Relaxed structures: SnCuO2

Sheets with different numbers of (001) layers were taken from layered SnCuO2, stacked as in the bulk. Indices refer to the conventional cell of the ordered crystal (P4mm). Each sheet stands free in vacuum, and its atoms and in-plane lattice relaxed.

SnCuO2 (P4mm), relaxed in LDA (SIESTA) (doubtful: it relaxed to a cell whose proportions differ from the given one's by over 8%):
{"group": "P4mm", "cell": {"a": 3.823, "c": 3.721}, "sites": [["Cu", "1a", 0, 0, 0.1466], ["O", "2c", 0, 0.5, 0.0592], ["Sn", "1b", 0.5, 0.5, 0.7351]]}

A sheet of SnCuO2 (P4mm), 1 layer, relaxed in PBE+D3(BJ) (VASP):
4
Lattice="3.8212 0 0 0 3.8212 0 0 0 14.5391" pbc="T T F"
Cu 0 0 6.489
O 1.911 0 6.849
O 0 1.911 6.849
Sn 1.911 1.911 8.047

A sheet of SnCuO2 (P4mm), 1 layer, relaxed in LDA (SIESTA):
4
Lattice="3.7532 0 0 0 3.7532 0 0 0 14.5391" pbc="T T F"
Cu 0 0 6.479
O 1.877 0 6.847
O 0 1.877 6.847
Sn 1.877 1.877 8.06

A sheet of SnCuO2 (P4mm), 2 layers, relaxed in PBE+D3(BJ) (VASP):
8
Lattice="3.8215 0 0 0 3.8215 0 0 0 18.6772" pbc="T T F"
Cu 0 0 6.369
O 1.911 0 6.722
O 0 1.911 6.722
Sn 1.911 1.911 7.925
Cu 0 0 10.735
O 1.911 0 11.118
O 0 1.911 11.118
Sn 1.911 1.911 12.312

A sheet of SnCuO2 (P4mm), 2 layers, relaxed in LDA (SIESTA):
8
Lattice="3.7696 0 0 0 3.7696 0 0 0 18.6772" pbc="T T F"
Cu 0 0 6.526
O 1.885 0 6.874
O 0 1.885 6.874
Sn 1.885 1.885 8.082
Cu 0 0 10.578
O 1.885 0 10.96
O 0 1.885 10.96
Sn 1.885 1.885 12.166

A sheet of SnCuO2 (P4mm), 3 layers, relaxed in PBE+D3(BJ) (VASP):
12
Lattice="3.8265 0 0 0 3.8265 0 0 0 22.8152" pbc="T T F"
Cu 0 0 6.31
O 1.913 0 6.657
O 0 1.913 6.657
Sn 1.913 1.913 7.857
Cu 0 0 10.622
O 1.913 0 10.985
O 0 1.913 10.985
Sn 1.913 1.913 12.186
Cu 0 0 14.943
O 1.913 0 15.322
O 0 1.913 15.322
Sn 1.913 1.913 16.514

A sheet of SnCuO2 (P4mm), 3 layers, relaxed in LDA (SIESTA):
12
Lattice="3.784 0 0 0 3.784 0 0 0 22.8152" pbc="T T F"
Cu 0 0 6.703
O 1.892 0 7.04
O 0 1.892 7.04
Sn 1.892 1.892 8.238
Cu 0 0 10.594
O 1.892 0 10.942
O 0 1.892 10.942
Sn 1.892 1.892 12.167
Cu 0 0 14.596
O 1.892 0 14.965
O 0 1.892 14.965
Sn 1.892 1.892 16.166
